Relaxed structures: HfC

One point defect at a time was put into HfC: C vacancy; C interstitial; Cu interstitial. The perfect cell has 32 atoms. Its lattice was held, and the atoms relaxed.

A neutral C vacancy in HfC (F-43m), 32-atom cell, relaxed in PBEsol (VASP):
{"group": "I-43m", "cell": {"a": 9.989}, "sites": [["C", "6b", 0, 0, 0.5], ["C", "24g", 0.0033, 0.248, 0.248], ["Hf", "8c", 0.1237, 0.1237, 0.1237], ["Hf", "24g", 0.1243, 0.1243, 0.6256]]}

A neutral C interstitial in HfC (F-43m), 32-atom cell, spin-polarized, relaxed in PBEsol (VASP):
33
Lattice="4.9943 -4.9943 -4.9943 4.9943 4.9943 4.9943 -4.9943 -4.9943 4.9943" pbc="T T T"
Hf 3.732 -3.631 -3.62
Hf 3.746 -1.234 -1.199
C 0.074 -4.992 0.027
C 2.492 -2.519 0.013
C 0.114 0.114 0.31
Hf 1.321 -6.337 1.187
Hf 3.757 -3.779 1.201
Hf -1.202 -3.825 1.357
Hf 1.364 -1.262 1.374
Hf 6.163 -1.202 1.357
C 0.115 -2.587 2.549
C 4.902 -2.544 2.503
C 7.401 0.115 2.549
C 0.057 -7.397 2.561
C 2.777 -5.306 2.567
C 2.592 0.057 2.561
Hf -1.224 -1.224 3.622
Hf 1.385 -3.878 3.753
Hf 3.76 -1.248 3.795
Hf 1.33 1.33 3.788
Hf 6.11 1.385 3.753
Hf 3.788 3.788 4.333
C -2.51 -2.51 4.745
C 0.034 0.034 4.914
C 0.002 -4.921 5.021
C 2.475 -2.502 5.008
C 2.45 2.45 5.276
Hf -1.343 -3.673 6.181
Hf 1.215 -1.237 6.195
C -1.523 -1.523 7.162
C 2.45 -0.092 7.498
C -0.312 -2.217 7.561
Hf 1.187 1.187 8.722

A neutral Cu interstitial in HfC (F-43m), 32-atom cell, relaxed in PBEsol (VASP):
{"group": "I-43m", "cell": {"a": 9.989}, "sites": [["C", "8c", 0.1183, 0.1183, 0.1183], ["C", "24g", 0.1232, 0.3715, 0.3715], ["Cu", "2a", 0, 0, 0], ["Hf", "8c", 0.2454, 0.2454, 0.2454], ["Hf", "12d", 0, 0.25, 0.5], ["Hf", "12e", 0, 0, 0.2624]]}
